Relaxed structures: NaScSe2O6

In NaScSe2O6, one Sc atom in 4 was replaced by Y or Hf. All runs used one cell of 40 atoms, in which the atoms and the lattice relaxed.

NaScSe2O6 (Pnma), relaxed in r2SCAN (VASP):
{"group": "Pnma", "cell": {"a": 12.765, "b": 5.506, "c": 8.156}, "sites": [["Na", "4c", 0.1072, 0.75, 0.9879], ["O", "4c", 0.0236, 0.25, 0.5241], ["O", "4c", 0.1636, 0.25, 0.0611], ["O", "8d", 0.0047, 0.0129, 0.8037], ["O", "8d", 0.2104, 0.5076, 0.3743], ["Sc", "4c", 0.0985, 0.25, 0.2988], ["Se", "4c", 0.072, 0.25, 0.718], ["Se", "4c", 0.2078, 0.75, 0.5046]]}

NaScSe2O6 (Pnma), relaxed in PBEsol (VASP):
{"group": "Pnma", "cell": {"a": 12.672, "b": 5.515, "c": 8.165}, "sites": [["Na", "4c", 0.1085, 0.75, 0.9877], ["O", "4c", 0.0237, 0.25, 0.522], ["O", "4c", 0.1633, 0.25, 0.0611], ["O", "8d", 0.0049, 0.0116, 0.8032], ["O", "8d", 0.211, 0.5062, 0.3716], ["Sc", "4c", 0.0986, 0.25, 0.2979], ["Se", "4c", 0.073, 0.25, 0.7171], ["Se", "4c", 0.2066, 0.75, 0.5024]]}

Y substituting for Sc in NaScSe2O6 (Pnma), 1 in 4, relaxed in r2SCAN (VASP):
40
Lattice="0 5.5377 0 -0.0232 0 8.2701 12.8534 0 -0.0359" pbc="T T T"
Na 11.573 1.384 0.028
Se 3.76 1.384 0.055
O 6.094 4.153 0.225
O 2.126 1.384 0.546
O 9.224 2.83 0.905
O 9.224 5.477 0.905
Y 7.684 1.384 1.622
O 12.83 2.844 1.597
O 12.83 5.462 1.597
Se 5.397 4.153 1.784
Se 11.954 4.153 2.274
Sc 1.28 1.384 2.479
O 6.229 2.863 2.532
O 6.229 5.444 2.532
O 2.697 2.812 3.124
O 2.697 5.494 3.124
O 8.565 1.384 3.696
O 12.527 4.153 3.872
Na 4.899 1.384 4.016
Se 10.212 1.384 4.155
Se 2.619 4.153 4.183
Na 7.589 4.153 4.232
O 0.332 1.384 4.327
O 4.236 4.153 4.71
O 10.2 0.053 5.218
O 10.2 2.716 5.218
O 6.385 0.066 5.7
O 6.385 2.703 5.7
Sc 11.641 4.153 5.743
Se 0.963 1.384 5.905
Se 7.248 1.384 6.376
O 0.117 0.074 6.611
O 0.117 2.695 6.611
Sc 5.102 4.153 6.631
O 3.69 0.044 7.268
O 3.69 2.725 7.268
O 10.864 4.153 7.698
O 6.624 1.384 7.946
Se 9.209 4.153 8.11
Na 1.363 4.153 8.165

Y substituting for Sc in NaScSe2O6 (Pnma), 1 in 4, relaxed in PBEsol (VASP):
40
Lattice="0 5.5469 0 -0.0201 0 8.2815 12.7615 0 -0.0314" pbc="T T T"
Se 3.753 1.387 0.037
Na 11.473 1.387 0.028
O 6.043 4.16 0.205
O 2.116 1.387 0.553
O 9.17 2.828 0.938
O 9.17 5.493 0.938
Y 7.633 1.387 1.637
O 12.742 2.842 1.606
O 12.742 5.479 1.606
Se 5.347 4.16 1.778
Se 11.857 4.16 2.278
Sc 1.274 1.387 2.474
O 6.186 2.862 2.528
O 6.186 5.459 2.528
O 2.685 2.809 3.11
O 2.685 5.511 3.11
O 8.499 1.387 3.707
O 12.421 4.16 3.895
Na 4.848 1.387 4.02
Se 10.151 1.387 4.195
Se 2.582 4.16 4.173
Na 7.558 4.16 4.246
O 0.327 1.387 4.311
O 4.202 4.16 4.725
O 10.111 0.044 5.263
O 10.111 2.729 5.263
O 6.341 0.059 5.714
O 6.341 2.714 5.714
Sc 11.556 4.16 5.761
Se 0.969 1.387 5.898
Se 7.211 1.387 6.39
O 0.121 0.066 6.61
O 0.121 2.707 6.61
Sc 5.066 4.16 6.633
O 3.657 0.036 7.256
O 3.657 2.737 7.256
O 10.802 4.16 7.719
O 6.591 1.387 7.976
Se 9.14 4.16 8.147
Na 1.383 4.16 8.162

Hf substituting for Sc in NaScSe2O6 (Pnma), 1 in 4, spin-polarized, relaxed in r2SCAN (VASP):
40
Lattice="0 5.4774 0 -0.009 0 8.2014 12.6785 0 -0.0134" pbc="T T T"
Se 3.707 1.369 0.031
Na 11.294 1.369 0.068
O 6.035 4.108 0.212
O 2.07 1.369 0.509
O 8.933 2.826 1.092
O 8.933 5.39 1.092
Hf 7.682 1.369 1.63
O 12.586 2.805 1.583
O 12.586 5.411 1.583
Se 5.418 4.108 1.788
Se 11.726 4.108 2.289
Sc 1.23 1.369 2.445
O 6.273 2.79 2.486
O 6.273 5.426 2.486
O 2.664 2.778 3.07
O 2.664 5.438 3.07
O 8.393 1.369 3.609
O 12.364 4.108 3.864
Se 10.062 1.369 4.041
Na 5.012 1.369 4.061
Se 2.63 4.108 4.136
Na 7.732 4.108 4.248
O 0.283 1.369 4.298
O 4.275 4.108 4.599
O 10.01 0.038 5.092
O 10.01 2.7 5.092
O 6.414 0.081 5.744
O 6.414 2.658 5.744
Sc 11.442 4.108 5.73
Se 0.925 1.369 5.871
Se 7.337 1.369 6.433
Sc 5.104 4.108 6.541
O 0.074 0.068 6.584
O 0.074 2.671 6.584
O 3.657 0.036 7.171
O 3.657 2.703 7.171
O 10.536 4.108 7.615
O 6.697 1.369 8.036
Se 8.857 4.108 7.955
Na 1.358 4.108 8.107

Hf substituting for Sc in NaScSe2O6 (Pnma), 1 in 4, spin-polarized, relaxed in PBEsol (VASP):
40
Lattice="0 5.4858 0 -0.0076 0 8.2228 12.5627 0 -0.0113" pbc="T T T"
Se 3.691 1.371 0.017
Na 11.171 1.371 0.06
O 5.988 4.114 0.202
O 2.05 1.371 0.52
O 8.864 2.823 1.089
O 8.864 5.406 1.089
Hf 7.602 1.371 1.646
O 12.464 2.801 1.593
O 12.464 5.427 1.593
Se 5.352 4.114 1.784
Se 11.603 4.114 2.305
Sc 1.217 1.371 2.444
O 6.21 2.789 2.494
O 6.21 5.44 2.494
O 2.643 2.775 3.064
O 2.643 5.454 3.064
O 8.317 1.371 3.619
O 12.255 4.114 3.889
Na 4.944 1.371 4.091
Se 9.994 1.371 4.07
Se 2.586 4.114 4.135
O 0.273 1.371 4.293
Na 7.679 4.114 4.276
O 4.237 4.114 4.618
O 9.915 0.032 5.128
O 9.915 2.711 5.128
Sc 11.343 4.114 5.748
O 6.36 0.076 5.769
O 6.36 2.667 5.769
Se 0.933 1.371 5.874
Se 7.298 1.371 6.468
O 0.081 0.061 6.595
O 0.081 2.682 6.595
Sc 5.066 4.114 6.55
O 3.617 0.027 7.175
O 3.617 2.716 7.175
O 10.433 4.114 7.618
Se 8.754 4.114 7.994
O 6.63 1.371 8.077
Na 1.376 4.114 8.12
